Relaxed structures: Ag2AlAsS4

One point defect at a time was put into Ag2AlAsS4: S vacancy (site 2 of 4); He interstitial. The perfect cell has 32 atoms. Its lattice was held, and the atoms relaxed.

Ag2AlAsS4 (P1), relaxed in r2SCAN:
32
Lattice="4.9058 -6.2403 0.0762 -7.4629 -1.9945 -5.7045 7.7538 4.2379 -5.4002" pbc="T T T"
S 1.446 -2.505 -9.634
As -0.219 -1.473 -8.377
As 4.811 -1.475 -8.282
Ag 2.272 -4.646 -8.242
Ag 2.396 1.593 -8.223
S -3.799 -0.384 -7.026
S 1.232 -0.386 -6.931
S -0.968 -3.772 -6.79
S 6.262 -0.388 -6.836
S 4.062 -3.774 -6.695
S 4.187 2.464 -6.676
Ag -2.464 -2.127 -5.658
Ag 2.567 -2.129 -5.563
Al -0.102 -5.285 -5.499
Ag 7.597 -2.131 -5.468
Al 0.023 0.953 -5.48
Al 5.053 0.951 -5.385
Ag 7.722 4.108 -5.449
Al 10.084 0.949 -5.289
S -3.684 -4.059 -4.323
S 1.347 -4.061 -4.228
S -1.277 -6.745 -4.139
S 6.377 -4.063 -4.133
S -1.152 -0.507 -4.12
S 6.502 2.176 -4.114
S 3.878 -0.509 -4.025
As 2.088 -5.715 -2.786
As 2.213 0.523 -2.767
Ag -0.327 -2.647 -2.728
Ag 4.704 -2.649 -2.632
S 3.539 -4.628 -1.34
S 1.464 -1.775 -1.18

A neutral S vacancy (site 2 of 4) in Ag2AlAsS4 (P1), 32-atom cell, relaxed in r2SCAN:
31
Lattice="4.9058 -6.2403 0.0762 -7.4629 -1.9945 -5.7045 7.7538 4.2379 -5.4002" pbc="T T T"
S 1.231 -2.444 -9.672
As 4.743 -1.439 -8.46
As -0.385 -1.407 -8.395
Ag 2.319 1.58 -8.379
Ag 2.297 -4.419 -8.259
S 1.15 -0.37 -6.97
S -3.701 -0.286 -7.022
S 6.164 -0.276 -7.037
S -0.994 -3.71 -6.785
S 3.949 2.507 -6.703
S 4.108 -3.719 -6.627
Ag -6.792 -2.8 -5.709
Ag -2.467 -2.061 -5.574
Ag 2.515 -2.076 -5.622
Ag 7.39 -2.008 -5.586
Al -0.059 -5.195 -5.503
Al 4.974 1.011 -5.501
Al 9.724 1.069 -5.47
Al -0.007 0.926 -5.441
S -3.865 -4.058 -4.524
S -1.338 -6.741 -4.343
S 6.388 2.262 -4.18
S 6.403 -4.167 -4.057
S 1.348 -3.98 -4.147
S 3.962 -0.504 -4.074
S -1.073 -0.553 -4.021
As 2.052 -5.804 -2.802
As 2.382 0.482 -2.742
Ag 4.909 -3.247 -2.198
Ag 0.591 -2.44 -2.173
S 3.283 -4.766 -1.178

A neutral S vacancy (site 2 of 4) in Ag2AlAsS4 (P1), 32-atom cell, relaxed in PBEsol:
31
Lattice="4.973 -6.0251 0.05 -7.4613 -1.8692 -5.7948 7.6567 3.91 -5.3391" pbc="T T T"
S 1.244 -2.539 -9.695
Ag 2.407 -4.412 -8.385
As 4.673 -1.59 -8.432
As -0.421 -1.536 -8.416
Ag 2.319 1.343 -8.431
S -3.759 -0.262 -7.081
S 1.1 -0.432 -7
S 6.128 -0.397 -7.018
S -1.049 -3.548 -6.85
S 4.05 -3.633 -6.661
S 3.844 2.288 -6.686
Ag 2.488 -2.004 -5.664
Ag -2.491 -1.895 -5.663
Ag 7.395 -2.002 -5.598
Al -0.018 -4.984 -5.534
Al -0.069 0.808 -5.428
Al 4.939 0.826 -5.439
Al 9.676 0.879 -5.44
S -3.799 -3.847 -4.616
S -1.274 -6.554 -4.386
S 1.354 -3.765 -4.179
S 6.363 2.085 -4.185
S 6.423 -4.05 -4.111
S -1.091 -0.669 -3.974
S 3.905 -0.68 -3.974
As 2.099 -5.655 -2.782
As 2.274 0.368 -2.687
Ag 4.863 -2.976 -2.469
Ag 0.574 -2.349 -2.217
S 3.392 -4.539 -1.254
Ag 0.684 -0.746 -0.043

A neutral He interstitial in Ag2AlAsS4 (P1), 32-atom cell, relaxed in r2SCAN:
33
Lattice="4.9058 -6.2403 0.0762 -7.4629 -1.9945 -5.7045 7.7538 4.2379 -5.4002" pbc="T T T"
S 6.304 -2.571 -9.558
As 0.042 -1.606 -8.572
As 4.649 -1.49 -8.355
Ag 2.444 1.708 -8.258
Ag -2.187 0.511 -7.657
S 1.374 -0.419 -7.066
S -0.981 -3.937 -6.857
S 6.164 -0.501 -6.883
S 4.048 -3.837 -6.826
S -3.974 -0.853 -6.782
S 4.366 2.434 -6.768
Ag 7.721 -2.11 -5.749
Ag 2.548 -2.235 -5.605
Al 0.181 0.974 -5.637
Al -0.18 -5.444 -5.537
Ag 7.544 4.115 -5.539
Ag -1.988 -2.28 -5.363
Al 5.032 0.871 -5.411
S -3.685 -3.988 -4.399
S 1.284 -4.142 -4.332
S 6.556 -4.086 -4.334
S -0.977 -0.41 -4.181
S 9.131 -0.449 -4.233
S 6.536 2.048 -4.15
S 3.848 -0.597 -4.066
He 8.427 -2.7 -3.05
Ag 4.893 -2.684 -2.97
As 2.184 -5.683 -2.898
Ag -0.433 -2.827 -2.783
As 2.138 0.381 -2.833
S 3.617 -4.488 -1.55
S 1.312 -1.722 -1.346
Al 2.413 -3.138 -0.11

A neutral He interstitial in Ag2AlAsS4 (P1), 32-atom cell, relaxed in PBEsol:
33
Lattice="4.973 -6.0251 0.05 -7.4613 -1.8692 -5.7948 7.6567 3.91 -5.3391" pbc="T T T"
S 1.65 -2.482 -9.963
S 6.265 -2.703 -9.537
He 0.985 -4.662 -8.761
As -0.044 -1.665 -8.631
As 4.552 -1.647 -8.353
Ag 2.472 1.464 -8.342
Ag -2.175 0.304 -7.713
S 1.292 -0.438 -7.135
S -0.907 -3.77 -6.97
S 3.945 -3.744 -6.862
S 6.066 -0.609 -6.884
S -3.997 -0.909 -6.766
S 4.236 2.278 -6.764
Ag 2.496 -2.09 -5.722
Ag 7.718 -2.041 -5.746
Al -0.116 -5.248 -5.571
Al 0.144 0.928 -5.637
Ag -1.946 -2.114 -5.542
Ag 12.391 -2.143 -5.432
Al 4.929 0.72 -5.367
S -3.597 -3.737 -4.528
S 1.349 -3.951 -4.401
S 6.603 -3.931 -4.414
S -0.931 -0.462 -4.12
S 6.436 1.917 -4.133
S 3.781 -0.76 -4.001
Ag 5.004 -2.706 -2.951
As 2.194 -5.564 -2.916
Ag -0.368 -2.82 -2.933
As 2.077 0.25 -2.739
S 3.638 -4.337 -1.57
S 1.208 -1.657 -1.364
Al 2.474 -2.977 -0.118
